Relaxed structures: CsTmS2

Films of CsTmS2 with (11-20) faces were cut to different thicknesses. Each has the bulk's composition, and bare surfaces. Indices refer to the conventional cell of the ordered crystal (R-3m). The in-plane lattice was held at the bulk's, and all atoms relaxed.

CsTmS2 (R-3m), spin-polarized, relaxed in PBEsol (VASP):
{"group": "R-3m", "cell": {"a": 4.024, "c": 23.603}, "sites": [["Cs", "3a", 0, 0, 0], ["S", "6c", 0, 0, 0.2266], ["Tm", "3b", 0, 0, 0.5]]}

The (11-20) surface of CsTmS2 (R-3m), 4.0 Å film, spin-polarized, relaxed in PBEsol (VASP):
8
Lattice="8.2031 0.0113 0 -1.9837 6.6825 0 0 0 15.0173" pbc="T T F"
Cs -0.992 3.341 6.109
S 2.075 1.363 6.458
S 4.145 5.331 6.458
Tm 4.102 0.006 7.31
Tm 3.11 3.347 7.708
S 5.137 1.99 8.559
S 1.083 4.704 8.559
Cs 0 0 8.909
